Relaxed structures: La2PtZn3Ga4

One point defect at a time was put into La2PtZn3Ga4: Zn vacancy (5-fold site); Ga vacancy (site 2 of 3); Pt vacancy. The perfect cell has 40 atoms. Its lattice was held, and the atoms relaxed.

A neutral Zn vacancy (5-fold site) in La2PtZn3Ga4 (P-4m2), 40-atom cell, relaxed in r2SCAN:
39
Lattice="0 8.5868 0 8.5868 0 0 4.2934 -4.2934 -10.567" pbc="T T T"
Pt 8.587 -4.22 -10.557
Pt 8.587 -0.073 -10.557
Zn 6.332 2.147 -10.552
Zn 10.841 2.147 -10.552
Ga 6.435 0.003 -9.21
Ga 10.739 0.003 -9.21
Ga 6.435 4.291 -9.21
Ga 10.739 4.291 -9.21
La 4.293 -2.147 -8.043
La 8.587 2.147 -7.969
La 8.587 -2.147 -7.923
La 4.293 2.147 -7.911
Zn 6.413 -0.036 -6.685
Zn 10.76 -0.036 -6.685
Zn 6.413 4.329 -6.685
Zn 10.76 4.329 -6.685
Ga 8.587 0.027 -5.315
Ga 6.473 2.147 -5.315
Ga 10.701 2.147 -5.315
Ga 8.587 4.266 -5.315
Ga 4.293 -0.178 -5.195
Ga 4.293 4.472 -5.195
Ga 2.347 6.44 -5.158
Ga 6.24 6.44 -5.158
Zn 4.293 2.147 -3.968
Zn 8.587 6.44 -3.962
Zn 8.587 2.147 -3.861
La 2.158 -0.015 -2.627
La 6.429 -0.015 -2.627
La 2.158 4.308 -2.627
La 6.429 4.308 -2.627
Ga 4.293 2.147 -1.465
Ga 8.587 6.44 -1.451
Ga 8.587 2.147 -1.346
Ga 4.293 6.44 -1.207
Zn 2.195 2.147 -0.024
Zn 6.392 2.147 -0.024
Pt 8.587 4.312 -0.028
Pt 8.587 8.568 -0.028

A neutral Zn vacancy (5-fold site) in La2PtZn3Ga4 (P-4m2), 40-atom cell, relaxed in PBEsol:
39
Lattice="0 8.4967 0 8.4967 0 0 4.2484 -4.2484 -10.5082" pbc="T T T"
Ga 6.378 0.001 -9.143
Ga 10.615 0.001 -9.143
Ga 6.378 4.247 -9.143
Ga 10.615 4.247 -9.143
La 4.248 -2.124 -7.961
La 8.497 -2.124 -7.942
La 4.248 2.124 -7.933
La 8.497 2.124 -7.869
Zn 6.342 -0.044 -6.647
Zn 10.652 -0.044 -6.647
Zn 6.342 4.292 -6.647
Zn 10.652 4.292 -6.647
Ga 8.497 -0.014 -5.282
Ga 6.365 2.124 -5.288
Ga 10.629 2.124 -5.288
Ga 8.497 4.262 -5.282
Ga 4.248 -0.161 -5.131
Ga 4.248 4.41 -5.131
Ga 2.302 6.373 -5.098
Ga 6.195 6.373 -5.098
Zn 4.248 2.124 -3.874
Zn 8.497 2.124 -3.883
Zn 8.497 6.373 -3.867
La 2.115 0.013 -2.6
La 6.382 0.013 -2.6
La 2.115 4.235 -2.6
La 6.382 4.235 -2.6
Ga 4.248 6.373 -1.547
Ga 4.248 2.124 -1.364
Ga 8.497 2.124 -1.394
Ga 8.497 6.373 -1.362
Pt 8.497 0.003 -0.006
Zn 2.112 2.124 -0.01
Zn 6.385 2.124 -0.01
Pt 8.497 4.245 -0.006
Pt 4.248 4.305 -0.032
Zn 2.184 6.373 -0.022
Zn 6.313 6.373 -0.022
Pt 4.248 8.44 -0.032

A neutral Ga vacancy (site 2 of 3) in La2PtZn3Ga4 (P-4m2), 40-atom cell, relaxed in r2SCAN:
{"group": "I-4m2", "cell": {"a": 8.587, "c": 21.134}, "sites": [["Ga", "2d", 0, 0.5, 0.75], ["Ga", "4e", 0, 0, 0.2505], ["Ga", "8h", 0.2469, 0.2531, 0.25], ["Ga", "8i", 0, 0.2509, 0.5641], ["Ga", "8i", 0, 0.2524, 0.0659], ["La", "8i", 0, 0.247, 0.3769], ["La", "8i", 0, 0.2483, 0.8759], ["Pt", "2a", 0, 0, 0], ["Pt", "2b", 0, 0, 0.5], ["Pt", "4f", 0, 0.5, 0.0003], ["Zn", "8g", 0.2477, 0.2477, 0], ["Zn", "8i", 0, 0.2515, 0.6838], ["Zn", "8i", 0, 0.2537, 0.186]]}

A neutral Ga vacancy (site 2 of 3) in La2PtZn3Ga4 (P-4m2), 40-atom cell, relaxed in PBEsol:
{"group": "I-4m2", "cell": {"a": 8.497, "c": 21.016}, "sites": [["Ga", "2a", 0, 0, 0], ["Ga", "4f", 0, 0.5, 0.5001], ["Ga", "8g", 0.2482, 0.2482, 0.5], ["Ga", "8i", 0, 0.2478, 0.3172], ["Ga", "8i", 0, 0.2485, 0.8148], ["La", "8i", 0, 0.2523, 0.1257], ["La", "8i", 0, 0.2536, 0.6271], ["Pt", "2c", 0, 0.5, 0.25], ["Pt", "2d", 0, 0.5, 0.75], ["Pt", "4e", 0, 0, 0.2506], ["Zn", "8h", 0.2471, 0.2529, 0.25], ["Zn", "8i", 0, 0.2418, 0.4366], ["Zn", "8i", 0, 0.2486, 0.9332]]}

A neutral Pt vacancy in La2PtZn3Ga4 (P-4m2), 40-atom cell, relaxed in r2SCAN:
{"group": "I-4m2", "cell": {"a": 8.587, "c": 21.134}, "sites": [["Ga", "2c", 0, 0.5, 0.25], ["Ga", "2d", 0, 0.5, 0.75], ["Ga", "4e", 0, 0, 0.2491], ["Ga", "8h", 0.2493, 0.2507, 0.25], ["Ga", "8i", 0, 0.2492, 0.5656], ["Ga", "8i", 0, 0.2543, 0.0626], ["La", "8i", 0, 0.2493, 0.3763], ["La", "8i", 0, 0.2509, 0.8763], ["Pt", "2b", 0, 0, 0.5], ["Pt", "4f", 0, 0.5, 0.5021], ["Zn", "8g", 0.247, 0.247, 0.5], ["Zn", "8i", 0, 0.2493, 0.182], ["Zn", "8i", 0, 0.2497, 0.6837]]}

A neutral Pt vacancy in La2PtZn3Ga4 (P-4m2), 40-atom cell, relaxed in PBEsol:
{"group": "I-4m2", "cell": {"a": 8.497, "c": 21.016}, "sites": [["Ga", "2c", 0, 0.5, 0.25], ["Ga", "2d", 0, 0.5, 0.75], ["Ga", "4e", 0, 0, 0.2487], ["Ga", "8h", 0.2483, 0.2517, 0.25], ["Ga", "8i", 0, 0.249, 0.5669], ["Ga", "8i", 0, 0.2496, 0.0618], ["La", "8i", 0, 0.2502, 0.3766], ["La", "8i", 0, 0.2517, 0.876], ["Pt", "2b", 0, 0, 0.5], ["Pt", "4f", 0, 0.5, 0.5023], ["Zn", "8g", 0.2448, 0.2448, 0.5], ["Zn", "8i", 0, 0.249, 0.6838], ["Zn", "8i", 0, 0.2493, 0.1808]]}
